Relaxed structures: In2GaAlS5O

A uniaxial stress strained In2GaAlS5O along [010]. Positive strain is tensile. Indices refer to the conventional cell of the ordered crystal (Cm). The atoms and the rest of the lattice relaxed, so that the only stress is the imposed one.

In2GaAlS5O (Cm), relaxed in r2SCAN (VASP):
{"group": "Cm", "cell": {"a": 15.465, "b": 3.584, "c": 7.186, "beta": 104.48}, "sites": [["Al", "2a", 0.3417, 0, 0.7316], ["Ga", "2a", 0.0826, 0, 0.8176], ["In", "2a", 0.1611, 0.5, 0.3428], ["In", "2a", 0.3844, 0.5, 0.1672], ["O", "2a", 0.3438, 0.5, 0.8594], ["S", "2a", 0.1786, 0, 0.6134], ["S", "2a", 0.1879, 0, 0.0984], ["S", "2a", 0.3311, 0.5, 0.4644], ["S", "2a", 0.4934, 0, 0.192], ["S", "2a", 0.4955, 0, 0.7134]]}

In2GaAlS5O (Cm), -1.2% uniaxial strain along [010], relaxed in r2SCAN (VASP):
{"group": "Cm", "cell": {"a": 15.547, "b": 3.541, "c": 7.186, "beta": 104.39}, "sites": [["Al", "2a", 0.1582, 0.5, 0.2684], ["Ga", "2a", 0.4174, 0.5, 0.1823], ["In", "2a", 0.1153, 0, 0.8316], ["In", "2a", 0.3392, 0, 0.6566], ["O", "2a", 0.1561, 0, 0.1398], ["S", "2a", 0.0049, 0.5, 0.2884], ["S", "2a", 0.006, 0.5, 0.8096], ["S", "2a", 0.1696, 0, 0.5359], ["S", "2a", 0.3124, 0.5, 0.9024], ["S", "2a", 0.3211, 0.5, 0.385]]}

In2GaAlS5O (Cm), -1.2% uniaxial strain along [010], relaxed in PBEsol (VASP):
{"group": "Cm", "cell": {"a": 15.38, "b": 3.521, "c": 7.173, "beta": 104.62}, "sites": [["Al", "2a", 0.1573, 0.5, 0.2634], ["Ga", "2a", 0.4175, 0.5, 0.1789], ["In", "2a", 0.1165, 0, 0.8281], ["In", "2a", 0.3403, 0, 0.6533], ["O", "2a", 0.1566, 0, 0.1382], ["S", "2a", 0.0054, 0.5, 0.2982], ["S", "2a", 0.0062, 0.5, 0.8266], ["S", "2a", 0.1689, 0, 0.5316], ["S", "2a", 0.3102, 0.5, 0.8989], ["S", "2a", 0.3211, 0.5, 0.383]]}

In2GaAlS5O (Cm), -2.4% uniaxial strain along [010], relaxed in r2SCAN (VASP):
{"group": "Cm", "cell": {"a": 15.627, "b": 3.498, "c": 7.186, "beta": 104.28}, "sites": [["Al", "2a", 0.1581, 0.5, 0.2684], ["Ga", "2a", 0.4174, 0.5, 0.1821], ["In", "2a", 0.115, 0, 0.8303], ["In", "2a", 0.3394, 0, 0.6559], ["O", "2a", 0.1559, 0, 0.1391], ["S", "2a", 0.0053, 0.5, 0.8113], ["S", "2a", 0.0053, 0.5, 0.2903], ["S", "2a", 0.1703, 0, 0.5363], ["S", "2a", 0.3126, 0.5, 0.9032], ["S", "2a", 0.3208, 0.5, 0.3832]]}

In2GaAlS5O (Cm), -2.4% uniaxial strain along [010], relaxed in PBEsol (VASP):
{"group": "Cm", "cell": {"a": 15.459, "b": 3.479, "c": 7.173, "beta": 104.48}, "sites": [["Al", "2a", 0.1573, 0.5, 0.2636], ["Ga", "2a", 0.4176, 0.5, 0.1787], ["In", "2a", 0.116, 0, 0.8269], ["In", "2a", 0.3406, 0, 0.6528], ["O", "2a", 0.1564, 0, 0.1372], ["S", "2a", 0.0054, 0.5, 0.8277], ["S", "2a", 0.0059, 0.5, 0.2999], ["S", "2a", 0.1697, 0, 0.5323], ["S", "2a", 0.3106, 0.5, 0.8999], ["S", "2a", 0.3207, 0.5, 0.3811]]}

In2GaAlS5O (Cm), -3.6% uniaxial strain along [010], relaxed in r2SCAN (VASP):
{"group": "Cm", "cell": {"a": 15.703, "b": 3.455, "c": 7.187, "beta": 104.18}, "sites": [["Al", "2a", 0.3421, 0, 0.7317], ["Ga", "2a", 0.0826, 0, 0.8182], ["In", "2a", 0.1602, 0.5, 0.3448], ["In", "2a", 0.3853, 0.5, 0.171], ["O", "2a", 0.3443, 0.5, 0.8618], ["S", "2a", 0.1796, 0, 0.6186], ["S", "2a", 0.1872, 0, 0.0962], ["S", "2a", 0.329, 0.5, 0.4633], ["S", "2a", 0.4943, 0, 0.7076], ["S", "2a", 0.4954, 0, 0.1867]]}

In2GaAlS5O (Cm), -3.6% uniaxial strain along [010], relaxed in PBEsol (VASP):
{"group": "Cm", "cell": {"a": 15.536, "b": 3.436, "c": 7.174, "beta": 104.34}, "sites": [["Al", "2a", 0.1572, 0.5, 0.2639], ["Ga", "2a", 0.4177, 0.5, 0.1786], ["In", "2a", 0.1155, 0, 0.8256], ["In", "2a", 0.3409, 0, 0.6523], ["O", "2a", 0.1561, 0, 0.1361], ["S", "2a", 0.0045, 0.5, 0.8288], ["S", "2a", 0.0064, 0.5, 0.3017], ["S", "2a", 0.1705, 0, 0.533], ["S", "2a", 0.3109, 0.5, 0.9009], ["S", "2a", 0.3203, 0.5, 0.3792]]}

In2GaAlS5O (Cm), -3.6% uniaxial strain along [010], other dimensions held, relaxed in r2SCAN (VASP):
{"group": "Cm", "cell": {"a": 15.465, "b": 3.455, "c": 7.186, "beta": 104.49}, "sites": [["Al", "2a", 0.342, 0, 0.7331], ["Ga", "2a", 0.0835, 0, 0.8198], ["In", "2a", 0.1599, 0.5, 0.345], ["In", "2a", 0.3825, 0.5, 0.1698], ["O", "2a", 0.3435, 0.5, 0.8615], ["S", "2a", 0.1791, 0, 0.6175], ["S", "2a", 0.1901, 0, 0.0973], ["S", "2a", 0.3302, 0.5, 0.4656], ["S", "2a", 0.4945, 0, 0.1831], ["S", "2a", 0.4946, 0, 0.7072]]}

In2GaAlS5O (Cm), -3.6% uniaxial strain along [010], other dimensions held, relaxed in PBEsol (VASP):
{"group": "Cm", "cell": {"a": 15.3, "b": 3.436, "c": 7.172, "beta": 104.76}, "sites": [["Al", "2a", 0.1571, 0.5, 0.2627], ["Ga", "2a", 0.4166, 0.5, 0.1765], ["In", "2a", 0.1186, 0, 0.8273], ["In", "2a", 0.3413, 0, 0.652], ["O", "2a", 0.157, 0, 0.137], ["S", "2a", 0.0057, 0.5, 0.8323], ["S", "2a", 0.0059, 0.5, 0.3018], ["S", "2a", 0.1692, 0, 0.5306], ["S", "2a", 0.3076, 0.5, 0.8993], ["S", "2a", 0.3209, 0.5, 0.3805]]}
